Relaxed structures: InGaAlN3

A uniaxial stress strained InGaAlN3 along [100]. Positive strain is tensile. Indices refer to the conventional cell of the ordered crystal (Cm). The atoms and the rest of the lattice relaxed, so that the only stress is the imposed one.

InGaAlN3 (Cm), +1% uniaxial strain along [100], relaxed in PBE (VASP):
{"group": "Cm", "cell": {"a": 12.227, "b": 3.288, "c": 7.89, "beta": 105.05}, "sites": [["Al", "2a", 0.2245, 0.5, 0.9518], ["Al", "2a", 0.4435, 0, 0.9028], ["Ga", "2a", 0.1102, 0, 0.2091], ["Ga", "2a", 0.3874, 0, 0.2632], ["In", "2a", 0.0512, 0, 0.6165], ["In", "2a", 0.279, 0.5, 0.5567], ["N", "2a", 0.0957, 0.5, 0.061], ["N", "2a", 0.1589, 0.5, 0.7085], ["N", "2a", 0.2616, 0, 0.3776], ["N", "2a", 0.3152, 0, 0.0095], ["N", "2a", 0.4299, 0.5, 0.7732], ["N", "2a", 0.4827, 0.5, 0.33]]}

InGaAlN3 (Cm), +2% uniaxial strain along [100], relaxed in PBE (VASP):
{"group": "Cm", "cell": {"a": 12.348, "b": 3.282, "c": 7.867, "beta": 105.12}, "sites": [["Al", "2a", 0.2244, 0.5, 0.952], ["Al", "2a", 0.4435, 0, 0.9031], ["Ga", "2a", 0.1102, 0, 0.2095], ["Ga", "2a", 0.3873, 0, 0.2636], ["In", "2a", 0.0513, 0, 0.6172], ["In", "2a", 0.2791, 0.5, 0.5574], ["N", "2a", 0.0956, 0.5, 0.0605], ["N", "2a", 0.159, 0.5, 0.7081], ["N", "2a", 0.2615, 0, 0.377], ["N", "2a", 0.3153, 0, 0.0091], ["N", "2a", 0.43, 0.5, 0.7727], ["N", "2a", 0.4827, 0.5, 0.3298]]}

InGaAlN3 (Cm), +3% uniaxial strain along [100], relaxed in PBE (VASP):
{"group": "Cm", "cell": {"a": 12.469, "b": 3.277, "c": 7.844, "beta": 105.2}, "sites": [["Al", "2a", 0.2244, 0.5, 0.9523], ["Al", "2a", 0.4435, 0, 0.9035], ["Ga", "2a", 0.1102, 0, 0.2099], ["Ga", "2a", 0.3872, 0, 0.264], ["In", "2a", 0.0514, 0, 0.6179], ["In", "2a", 0.2791, 0.5, 0.5581], ["N", "2a", 0.0954, 0.5, 0.06], ["N", "2a", 0.1592, 0.5, 0.7076], ["N", "2a", 0.2615, 0, 0.3764], ["N", "2a", 0.3153, 0, 0.0086], ["N", "2a", 0.4301, 0.5, 0.7722], ["N", "2a", 0.4827, 0.5, 0.3295]]}

InGaAlN3 (Cm), +3% uniaxial strain along [100], other dimensions held, relaxed in PBE (VASP):
{"group": "Cm", "cell": {"a": 12.469, "b": 3.294, "c": 7.929, "beta": 105.41}, "sites": [["Al", "2a", 0.2244, 0.5, 0.9517], ["Al", "2a", 0.4434, 0, 0.9031], ["Ga", "2a", 0.1103, 0, 0.2096], ["Ga", "2a", 0.3872, 0, 0.2638], ["In", "2a", 0.0511, 0, 0.6178], ["In", "2a", 0.2786, 0.5, 0.5576], ["N", "2a", 0.0956, 0.5, 0.0602], ["N", "2a", 0.1592, 0.5, 0.7079], ["N", "2a", 0.2617, 0, 0.377], ["N", "2a", 0.3155, 0, 0.0092], ["N", "2a", 0.43, 0.5, 0.7722], ["N", "2a", 0.4829, 0.5, 0.3299]]}
